Relaxed structures from a DFT study of interstitial Ru in HfSiO4 (I41/amd)

They can include metastable forms and reference structures, such as a clean host or a free molecule. Learned potentials proposed many of the starting structures, and made any amorphous part.

A periodic cell (Hf16O64RuSi16, charge +6), relaxed in r2SCAN:
97
Lattice="6.5812 -6.5812 5.9708 6.5812 6.5812 5.9708 -6.5812 -6.5812 5.9708" pbc="T T T"
O -1.188 -1.497 2.668
O 1.185 -1.495 2.669
Si -0.001 -2.543 3.162
Hf 3.367 1.629 3.703
O 3.244 -2.875 4.1
O 3.295 -0.43 4.12
O -0.001 -2.971 4.678
O -0.003 -0.26 4.682
Si 3.263 -1.658 5.189
Hf -0.002 -5.009 5.267
O -2.091 -4.965 5.64
O 2.088 -4.965 5.639
O 2.081 1.632 5.611
O 4.562 1.662 5.633
O -4.552 -4.999 5.653
O 4.549 -4.998 5.655
O 2.017 -1.641 6.24
O 4.488 -1.663 6.273
Hf 6.58 4.884 6.438
Hf 6.583 -1.627 6.574
Si -3.315 -4.971 6.711
Si 3.31 -4.972 6.711
Hf 0 -1.709 6.702
Si 3.322 1.62 6.7
O 6.578 0.474 7.043
O 6.579 -6.266 7.146
O -0.002 -6.157 7.135
O -0.002 -3.734 7.071
O 6.582 -3.669 7.11
O -3.307 -6.19 7.793
O 3.301 -6.191 7.793
O 3.299 -3.75 7.791
O -3.305 -3.749 7.791
O 3.29 0.395 7.771
O 3.337 2.834 7.787
O 6.581 3.053 7.757
Hf -3.228 -8.259 8.192
Hf 3.225 -8.26 8.19
Si -0.003 -4.919 8.169
Hf 3.248 -1.668 8.172
Si 6.58 1.457 8.293
O -1.208 -8.242 8.603
O 1.206 -8.242 8.602
O 5.409 -1.851 8.593
O 7.758 -1.82 8.588
O -1.209 -1.715 8.572
O 1.208 -1.716 8.573
Si 6.567 -3.706 8.719
Ru 6.578 -6.434 8.908
O 5.399 -4.888 9.165
O 7.749 -4.884 9.165
O -1.202 -4.951 9.255
O 1.196 -4.951 9.256
O 5.36 1.432 9.336
O 7.8 1.432 9.336
Si -0.001 -1.695 9.636
Si -0.001 -8.276 9.67
Hf 3.207 -4.954 9.675
Si 6.585 -1.525 9.684
Hf 3.281 1.594 9.707
Hf 9.88 1.595 9.708
O 3.338 -9.457 10.069
O 3.286 -7.012 10.089
O 3.296 -2.909 10.092
O 9.863 -2.908 10.091
O 3.31 -0.487 10.081
O 9.856 -0.485 10.083
O 6.585 -3.041 10.388
O -0.001 -7.052 10.724
O -0.001 -0.476 10.726
O -0.001 -9.46 10.762
O -0.002 -2.918 10.766
O 6.578 -0.504 10.865
Hf -0.003 -5.058 11.059
Hf -0.001 -11.485 11.172
Si 3.319 -8.241 11.159
Si 3.314 -1.694 11.172
Si 9.847 -1.693 11.171
Hf 6.58 -4.874 11.467
O 2.016 -4.922 11.604
O 4.498 -4.947 11.583
O 2.093 -8.244 12.24
O 4.563 -8.222 12.21
O 4.549 -1.722 12.244
O 8.611 -1.721 12.242
O 2.075 -1.687 12.253
O 11.084 -1.688 12.253
Si 3.257 -4.96 12.671
Hf 6.58 -1.58 12.777
O 6.581 -6.162 13.121
O 6.581 -3.713 13.132
O 3.29 -6.185 13.742
O 3.241 -3.746 13.758
Hf 3.331 -8.247 14.143
Si 6.58 -4.959 14.233
O 5.362 -4.938 15.279
O 7.799 -4.939 15.279

A periodic cell (Hf16O64RuSi16, charge +5, atomic moments summing to 1 μB), relaxed in r2SCAN:
97
Lattice="6.5812 -6.5812 5.9708 6.5812 6.5812 5.9708 -6.5812 -6.5812 5.9708" pbc="T T T"
O -1.204 -1.6 2.684
O 1.198 -1.599 2.684
Ru -0.003 -0.021 2.966
Si -0.002 -2.633 3.159
Hf 3.356 1.635 3.709
O 3.253 -2.879 4.104
O 3.288 -0.431 4.115
O -0.002 -3.031 4.683
O -0.003 -0.323 4.776
Si 3.264 -1.659 5.186
Hf -0.001 -5.051 5.272
O -2.093 -4.969 5.643
O 2.091 -4.97 5.643
O 2.079 1.657 5.624
O 4.548 1.679 5.62
O -4.557 -4.978 5.664
O 4.556 -4.975 5.667
O 2.023 -1.647 6.237
O 4.488 -1.655 6.259
Hf 6.579 4.892 6.436
Hf 6.58 -1.573 6.632
Si -3.317 -4.964 6.717
Si 3.314 -4.964 6.717
Hf -0.001 -1.705 6.681
Si 3.318 1.64 6.702
O 6.576 0.526 6.984
O 6.579 -6.301 7.126
O 0 -3.739 7.064
O -0.001 -6.163 7.151
O 6.588 -3.593 7.219
O 6.58 3.014 7.724
O -3.294 -6.192 7.788
O 3.291 -6.193 7.788
O -3.328 -3.744 7.798
O 3.322 -3.745 7.798
O 3.264 0.418 7.77
O 3.347 2.845 7.795
Hf -3.225 -8.258 8.195
Hf 3.222 -8.258 8.193
Si -0.001 -4.91 8.169
Hf 3.274 -1.643 8.164
Si 6.581 1.435 8.282
O 5.363 -1.486 8.541
O 7.797 -1.462 8.54
O -1.206 -8.264 8.624
O 1.202 -8.264 8.624
O -1.216 -1.712 8.562
O 1.213 -1.711 8.563
Si 6.58 -3.989 8.744
O 5.378 -5.02 9.217
O 7.781 -5.026 9.219
O -1.206 -4.941 9.249
O 1.202 -4.941 9.25
O 5.364 1.427 9.334
O 7.798 1.429 9.332
Si -0.002 -1.688 9.616
Si 6.581 -1.478 9.592
Si -0.002 -8.295 9.704
Hf 3.222 -4.946 9.679
Hf 3.275 1.599 9.709
Hf 9.886 1.6 9.711
O 3.325 -9.46 10.075
O 3.291 -7.013 10.086
O 3.345 -2.889 10.08
O 9.809 -2.888 10.078
O 3.265 -0.463 10.103
O 9.9 -0.46 10.105
O 6.589 -3.057 10.152
O -0.002 -7.042 10.722
O -0.001 -2.91 10.747
O -0.002 -0.47 10.709
O -0.001 -9.466 10.809
O 6.576 -0.569 10.889
Hf -0.002 -5.041 11.05
Hf -0.001 -11.501 11.194
Si 3.314 -8.241 11.157
Si 3.317 -1.683 11.172
Si 9.842 -1.683 11.171
Hf 6.581 -4.935 11.438
O 2.03 -4.905 11.592
O 4.5 -4.921 11.594
O 2.091 -8.235 12.231
O 4.555 -8.229 12.209
O 2.078 -1.7 12.25
O 4.548 -1.72 12.254
O 8.61 -1.719 12.252
O 11.08 -1.703 12.25
Si 3.262 -4.94 12.673
Hf 6.579 -1.583 12.794
O 6.58 -6.154 13.136
O 6.581 -3.714 13.098
O 3.319 -6.161 13.741
O 3.23 -3.735 13.766
Hf 3.304 -8.222 14.136
Si 6.58 -4.936 14.229
O 5.366 -4.912 15.282
O 7.795 -4.914 15.282

A periodic cell (Hf16O64RuSi16, charge +5, atomic moments summing to 2.8 μB), relaxed in r2SCAN:
97
Lattice="6.5812 -6.5812 5.9708 6.5812 6.5812 5.9708 -6.5812 -6.5812 5.9708" pbc="T T T"
Ru 1.637 0.086 1.487
O -1.193 -1.722 2.611
O 1.259 -1.445 2.653
Si -0.048 -1.606 3.754
Hf 3.418 1.69 3.808
O 3.329 -0.452 4.097
O 3.33 -2.889 4.177
O 0.069 -2.849 4.763
O -0.034 -0.37 4.788
Hf 0.033 -4.941 5.189
Si 3.293 -1.63 5.24
O -2.088 -4.845 5.499
O 2.06 1.625 5.53
O 2.056 -4.959 5.646
O 4.464 -4.982 5.626
O 4.508 1.669 5.631
O -4.608 -5.135 6.076
O 2.066 -1.636 6.294
O 4.511 -1.628 6.304
Hf 6.311 4.716 6.578
Si 3.259 -4.944 6.735
Si -3.08 -4.81 6.706
Hf -0.001 -1.658 6.73
Hf 6.575 -1.627 6.729
Si 3.242 1.64 6.664
O -0.057 -6.157 7.105
O -0.021 -3.728 7.108
O 6.413 -3.731 7.063
O 6.595 0.409 7.105
O 6.644 2.824 7.107
O 6.328 -6.209 7.215
O -3.053 -6.21 7.702
O 3.244 2.861 7.743
O 3.33 -6.157 7.814
O 3.295 -3.728 7.811
O 3.257 0.435 7.752
O -3.139 -3.732 7.856
Hf 3.251 -8.215 8.227
Si 0.014 -4.944 8.183
Si 6.354 -4.81 8.212
Hf 3.275 -1.657 8.188
Si 6.612 1.603 8.189
Hf -3.037 -8.446 8.341
O -1.121 -8.277 8.642
O 1.25 -8.195 8.609
O 5.336 -1.675 8.635
O 7.773 -1.7 8.607
O -1.236 -1.629 8.614
O 1.209 -1.635 8.624
O 7.884 -5.135 8.84
O 5.38 1.648 9.224
O -1.191 -4.982 9.292
O 1.217 -4.959 9.273
O 7.8 1.618 9.291
O 5.363 -4.848 9.42
Hf 3.359 1.653 9.541
Si 0.095 -8.237 9.726
Hf 3.241 -4.94 9.728
Si 6.563 -1.671 9.7
Si -0.019 -1.63 9.678
Hf 9.828 1.576 9.726
O 3.237 -9.481 10.108
O 3.31 -7.028 10.115
O 9.801 -2.88 10.112
O 3.31 -0.369 10.13
O 9.831 -0.45 10.1
O 3.205 -2.848 10.154
O -0.055 -2.889 10.741
O 0.054 -9.462 10.777
O 0.024 -7.031 10.79
O 6.617 -2.901 10.782
O -0.056 -0.451 10.821
O 6.545 -0.447 10.775
Hf -0.144 -11.473 11.111
Si 3.292 -8.252 11.189
Hf 0.027 -5.005 11.164
Si 9.76 -1.656 11.164
Si 3.322 -1.606 11.163
Hf 6.496 -4.928 11.347
O 2.056 -4.963 11.598
O 4.475 -4.932 11.665
O 10.976 -1.695 12.248
O 2.083 -8.28 12.283
O 4.52 -8.256 12.254
O 4.465 -1.723 12.309
O 8.605 -1.614 12.28
O 2.012 -1.445 12.261
Si 3.244 -4.978 12.7
Hf 6.604 -1.634 12.662
O 6.597 -6.147 13.137
O 6.612 -3.721 13.147
O 3.261 -6.172 13.784
O 3.211 -3.757 13.783
Hf 3.281 -8.209 14.161
Si 6.613 -4.942 14.225
O 5.347 -4.913 15.258
O 7.796 -4.957 15.359

A periodic cell (Hf16O64RuSi16, charge +4, atomic moments summing to 1.9 μB), relaxed in r2SCAN:
97
Lattice="6.5812 -6.5812 5.9708 6.5812 6.5812 5.9708 -6.5812 -6.5812 5.9708" pbc="T T T"
Ru 1.569 0.177 1.504
O -1.229 -1.723 2.635
O 1.246 -1.48 2.686
Si -0.042 -1.65 3.733
Hf 3.42 1.689 3.786
O 3.317 -0.428 4.13
O 3.294 -2.864 4.163
O 0.05 -2.897 4.759
O -0.022 -0.467 4.857
Hf 0.032 -4.942 5.189
Si 3.283 -1.629 5.24
O -2.069 -4.87 5.528
O 4.46 -4.929 5.633
O 2.045 1.63 5.555
O 4.498 1.687 5.635
O 2.054 -4.941 5.658
O -4.592 -5.078 6.051
O 2.064 -1.65 6.308
O 4.502 -1.626 6.302
Hf 6.334 4.809 6.591
Si 3.268 -4.944 6.747
Si -3.079 -4.84 6.74
Hf 0.001 -1.69 6.739
Hf 6.577 -1.57 6.693
Si 3.242 1.647 6.675
O 6.319 -6.286 7.019
O -0.031 -6.139 7.148
O -0.01 -3.733 7.104
O 6.582 0.466 7.075
O 6.639 2.868 7.137
O 6.467 -3.639 7.226
O -3.001 -6.172 7.761
O 3.249 -6.181 7.793
O -3.133 -3.696 7.839
O 3.33 -3.734 7.834
O 3.243 0.437 7.76
O 3.249 2.854 7.768
Hf 3.265 -8.227 8.231
Si 0.031 -4.913 8.215
Hf 3.272 -1.647 8.197
Si 6.607 1.633 8.192
Hf -3.144 -8.351 8.317
O -1.227 -1.655 8.598
O 1.214 -1.667 8.619
O 5.337 -1.534 8.597
O 7.803 -1.48 8.553
O -1.165 -8.278 8.688
O 1.223 -8.221 8.651
Si 6.506 -4.239 8.696
O 7.916 -5.11 8.928
O 5.385 1.608 9.247
O -1.169 -4.929 9.316
O 1.237 -4.922 9.29
O 7.794 1.58 9.303
O 5.359 -5.119 9.361
Si 6.59 -1.596 9.606
Hf 3.34 1.646 9.577
Hf 3.277 -4.955 9.722
Si -0.016 -1.634 9.669
Hf 9.852 1.614 9.728
Si 0.054 -8.25 9.767
O 3.25 -9.487 10.123
O 3.299 -7.032 10.114
O 6.684 -3.208 10.071
O 9.77 -2.862 10.09
O 3.302 -0.377 10.136
O 9.838 -0.428 10.127
O 3.266 -2.842 10.158
O -0.065 -0.418 10.736
O 0.034 -9.453 10.846
O 0.017 -7.004 10.786
O -0.05 -2.861 10.757
O 6.547 -0.616 10.87
Hf -0.133 -11.503 11.218
Si 3.296 -8.252 11.189
Hf 0.032 -4.947 11.187
Si 9.742 -1.658 11.172
Si 3.318 -1.602 11.195
Hf 6.502 -5.093 11.365
O 2.075 -4.949 11.605
O 4.496 -4.905 11.664
O 2.091 -8.252 12.276
O 4.526 -8.24 12.252
O 4.503 -1.735 12.311
O 8.546 -1.699 12.26
O 10.954 -1.704 12.256
O 2.021 -1.435 12.271
Si 3.26 -4.936 12.709
Hf 6.577 -1.576 12.816
O 6.6 -3.716 13.071
O 6.588 -6.148 13.177
O 3.316 -6.137 13.786
O 3.206 -3.718 13.786
Hf 3.301 -8.184 14.154
Si 6.606 -4.894 14.236
O 5.355 -4.857 15.276
O 7.799 -4.905 15.353

A periodic cell (Hf16O64RuSi16, charge +1, atomic moments summing to 1 μB), relaxed in r2SCAN:
97
Lattice="6.5812 -6.5812 5.9708 6.5812 6.5812 5.9708 -6.5812 -6.5812 5.9708" pbc="T T T"
Ru 1.634 0.212 1.482
O -1.232 -1.714 2.652
O 1.214 -1.686 2.673
Si -0.029 -1.67 3.741
Hf 3.334 1.656 3.754
O 3.301 -2.874 4.148
O 3.289 -0.438 4.118
O 0.003 -2.876 4.819
O -0.027 -0.428 4.788
Hf 0.018 -4.948 5.204
Si 3.281 -1.644 5.217
O 2.06 -4.954 5.634
O -2.042 -4.862 5.559
O 4.468 -4.924 5.601
O 2.067 1.623 5.609
O 4.497 1.636 5.634
O -4.497 -4.94 5.714
O 2.063 -1.647 6.292
O 4.498 -1.636 6.294
Si -3.161 -4.863 6.699
Si 3.274 -4.946 6.712
Hf -0.009 -1.658 6.718
Hf 6.572 -1.641 6.709
Si 3.27 1.63 6.706
Hf 6.491 4.846 6.68
O -0.017 -6.16 7.125
O -0.008 -3.727 7.133
O 6.499 -3.714 7.099
O 6.584 0.408 7.118
O 6.578 2.826 7.109
O 6.188 -6.152 7.161
O -2.918 -6.153 7.756
O 3.291 -6.161 7.792
O -3.224 -3.713 7.822
O 3.281 -3.729 7.785
O 3.273 0.418 7.789
O 3.26 2.845 7.785
Hf -3.215 -8.318 8.236
Hf 3.275 -8.236 8.209
Si 0 -4.945 8.206
Si 6.439 -4.864 8.222
Hf 3.283 -1.661 8.199
Si 6.58 1.618 8.197
O -1.187 -8.273 8.621
O 1.227 -8.223 8.618
O 5.353 -1.661 8.621
O 7.786 -1.664 8.615
O -1.224 -1.636 8.624
O 1.211 -1.648 8.625
O 7.768 -4.932 9.218
O 1.214 -4.954 9.283
O -1.195 -4.925 9.316
O 5.358 1.627 9.255
O 7.79 1.632 9.281
O 5.317 -4.864 9.359
Si 0.022 -8.241 9.701
Hf 3.257 -4.95 9.714
Si 6.572 -1.661 9.698
Si -0.007 -1.645 9.7
Hf 3.301 1.634 9.665
Hf 9.855 1.626 9.701
O 3.256 -9.463 10.112
O 3.293 -7.025 10.114
O 3.274 -2.878 10.095
O 9.843 -2.874 10.115
O 3.299 -0.43 10.132
O 9.856 -0.442 10.116
O 0.012 -9.456 10.774
O -0.001 -7.023 10.774
O -0.03 -2.876 10.769
O 6.598 -2.878 10.779
O -0.015 -0.439 10.8
O 6.563 -0.442 10.775
Hf -0.064 -11.507 11.165
Si 3.283 -8.243 11.191
Hf 0.003 -4.957 11.186
Hf 6.554 -4.945 11.225
Si 3.303 -1.675 11.176
Si 9.833 -1.659 11.188
O 2.065 -4.95 11.607
O 4.498 -4.954 11.634
O 2.061 -1.707 12.242
O 2.069 -8.247 12.275
O 4.503 -8.244 12.267
O 4.506 -1.714 12.266
O 11.042 -1.693 12.268
O 8.629 -1.642 12.271
Si 3.276 -4.964 12.692
Hf 6.58 -1.655 12.682
O 6.584 -6.163 13.101
O 6.597 -3.735 13.106
O 3.271 -6.174 13.771
O 3.278 -3.756 13.78
Hf 3.283 -8.221 14.179
Si 6.587 -4.951 14.185
O 7.79 -4.959 15.283
O 5.359 -4.946 15.255

A periodic cell (Hf16O64RuSi16, charge -3, atomic moments summing to 0.9 μB), relaxed in r2SCAN:
97
Lattice="6.5812 -6.5812 5.9708 6.5812 6.5812 5.9708 -6.5812 -6.5812 5.9708" pbc="T T T"
O -1.197 -1.637 2.623
O 1.242 -1.909 2.715
Hf 3.228 1.599 3.639
Si 0.004 -1.671 3.721
O 3.321 -2.889 4.176
O 3.29 -0.458 4.196
O -0.074 -2.868 4.835
O 0.046 -0.441 4.789
Hf -0.093 -4.938 5.244
Si 3.293 -1.678 5.249
O -2.166 -4.997 5.616
O 4.434 -4.867 5.559
O 4.501 1.605 5.632
O 2.019 -4.94 5.653
O 2.046 1.563 5.709
O 2.068 -1.693 6.314
O 4.504 -1.662 6.329
Hf 6.48 4.897 6.644
Si -3.525 -4.999 6.666
Si 3.277 -4.935 6.688
Hf -0.016 -1.65 6.693
Hf 6.581 -1.713 6.727
Si 3.298 1.605 6.713
O 6.054 -6.098 6.99
O -0.037 -3.73 7.131
O 6.588 0.379 7.149
O 6.523 2.801 7.099
O 0.005 -6.158 7.152
O 6.593 -3.72 7.161
Ru -4.945 -6.6 7.454
O 3.268 -6.157 7.766
O -3.32 -3.721 7.76
O 3.313 -3.73 7.788
O 3.329 0.395 7.799
O 3.296 2.848 7.77
O -2.794 -6.1 7.935
Hf 3.313 -8.221 8.185
Si 6.795 -5.002 8.249
Si -0.002 -4.935 8.229
Hf 3.289 -1.651 8.224
Si 6.577 1.614 8.204
Hf -3.207 -8.268 8.271
O -1.146 -8.252 8.63
O -1.231 -1.664 8.588
O 1.205 -1.691 8.605
O 5.354 -1.637 8.632
O 1.264 -8.259 8.65
O 7.783 -1.656 8.654
O 5.44 -4.996 9.305
O 1.256 -4.938 9.265
O 5.362 1.637 9.287
O 7.788 1.644 9.285
O -1.159 -4.869 9.358
O 7.744 -4.423 9.548
Si 0.043 -8.254 9.723
Hf 3.369 -4.938 9.675
Si -0.02 -1.678 9.668
Si 6.553 -1.639 9.723
Hf 9.871 1.631 9.698
Hf 3.272 1.696 9.701
O 3.438 -9.357 10.013
O 3.287 -6.978 10.114
O 3.349 -2.867 10.081
O 9.903 -2.874 10.094
O 3.227 -0.441 10.129
O 9.831 -0.442 10.109
O -0.046 -2.891 10.741
O -0.024 -0.46 10.723
O -0.048 -9.457 10.795
O 0.024 -7.024 10.779
O 6.568 -0.399 10.776
O 6.422 -2.777 10.875
Si 3.302 -8.22 11.165
Hf -0.01 -4.952 11.19
Hf 6.582 -4.888 11.189
Si 3.269 -1.671 11.196
Si 9.811 -1.671 11.166
Hf 0.052 -11.566 11.285
O 2.114 -10.991 11.34
O 2.068 -4.936 11.605
O 4.494 -4.943 11.603
O 2.071 -8.237 12.234
O 2.035 -1.919 12.205
O 8.591 -1.676 12.24
O 4.501 -8.221 12.256
O 10.998 -1.67 12.26
O 4.472 -1.636 12.294
Si 3.279 -4.967 12.685
Hf 6.542 -1.642 12.707
O 6.528 -6.186 13.09
O 6.563 -3.733 13.121
O 3.266 -6.203 13.74
O 3.335 -3.781 13.791
Hf 3.274 -8.293 14.159
Si 6.559 -4.977 14.177
O 7.811 -5.022 15.181
O 5.356 -4.978 15.256

A periodic cell (Hf16O64RuSi16, charge -4), relaxed in r2SCAN:
97
Lattice="6.5812 -6.5812 5.9708 6.5812 6.5812 5.9708 -6.5812 -6.5812 5.9708" pbc="T T T"
O 1.288 -1.647 2.646
O -1.169 -1.689 2.655
Si 0.068 -1.653 3.728
Hf 3.347 1.64 3.703
O 3.383 -2.868 4.095
O 3.316 -0.438 4.131
O 0.052 -0.401 4.731
O 0.086 -2.881 4.772
Hf -0.035 -4.956 5.226
Si 3.334 -1.667 5.19
O -2.15 -5.119 5.538
O -4.525 -4.955 5.615
O 4.529 -4.969 5.615
O 2.109 -4.887 5.633
O 2.079 1.65 5.634
O 4.51 1.646 5.593
O 2.102 -1.677 6.231
O 4.495 -1.733 6.315
Si -3.292 -4.976 6.681
Si 3.316 -4.94 6.715
Hf 6.593 -1.643 6.681
Si 3.324 1.669 6.672
Hf 6.55 4.924 6.724
O -0.463 -3.876 6.896
Hf 0.086 -1.839 6.89
O 0.104 -6.147 7.025
O 6.597 -6.154 7.119
O 6.587 -3.74 7.078
O 6.691 2.847 7.166
O 6.678 0.358 7.256
O -3.282 -3.74 7.738
O -3.318 -6.176 7.771
O 3.262 -6.16 7.792
O 3.474 -3.72 7.767
O 3.379 0.466 7.755
O 3.34 2.87 7.762
Hf 3.365 -1.588 8.13
Hf -3.219 -8.228 8.191
Hf 3.29 -8.247 8.204
Si 0.129 -4.901 8.213
Si 6.596 -4.937 8.19
Si 6.647 1.629 8.214
O 1.273 -8.412 8.549
O 1.284 -1.184 8.512
O -1.134 -8.058 8.602
O 5.428 -1.666 8.595
O 7.872 -1.724 8.646
O -1.218 -1.615 8.663
Ru 1.551 -3.263 8.969
O -1.255 -4.969 9.219
O 7.831 -4.903 9.248
O 5.388 -4.958 9.273
O 5.395 1.653 9.267
O 7.854 1.65 9.306
O 0.893 -6.175 9.408
Si 0.144 -7.859 9.683
Hf 3.247 -5.079 9.711
Si 6.629 -1.689 9.684
Hf 3.312 1.593 9.668
Hf 9.887 1.633 9.699
Si 0.011 -1.859 9.783
O 3.354 -9.539 10.147
O 3.357 -7.138 10.096
O 9.913 -2.862 10.115
O 3.335 -0.479 10.081
O 9.884 -0.426 10.119
O 3.469 -2.927 10.16
O 0.128 -9.304 10.719
O 6.604 -0.46 10.738
O 6.576 -2.894 10.768
O 0.055 -0.487 10.797
O -0.367 -7.02 11.041
Hf 0.046 -4.894 11.023
Hf 0.027 -11.494 11.136
O -0.562 -2.803 11.055
Si 3.356 -8.311 11.21
Hf 6.572 -4.985 11.178
Si 3.321 -1.68 11.18
Si 9.894 -1.641 11.193
O 2.084 -5.043 11.611
O 4.509 -5.014 11.603
O 2.093 -1.695 12.243
O 8.642 -1.697 12.216
O 2.121 -8.227 12.262
O 4.55 -8.249 12.294
O 4.524 -1.633 12.286
O 11.011 -1.488 12.365
Si 3.304 -4.978 12.678
Hf 6.612 -1.632 12.697
O 6.531 -6.148 13.036
O 6.545 -3.732 13.079
O 3.33 -3.737 13.731
O 3.309 -6.166 13.787
Si 6.588 -4.964 14.137
Hf 3.352 -8.248 14.168
O 7.822 -4.944 15.206
O 5.394 -4.943 15.255
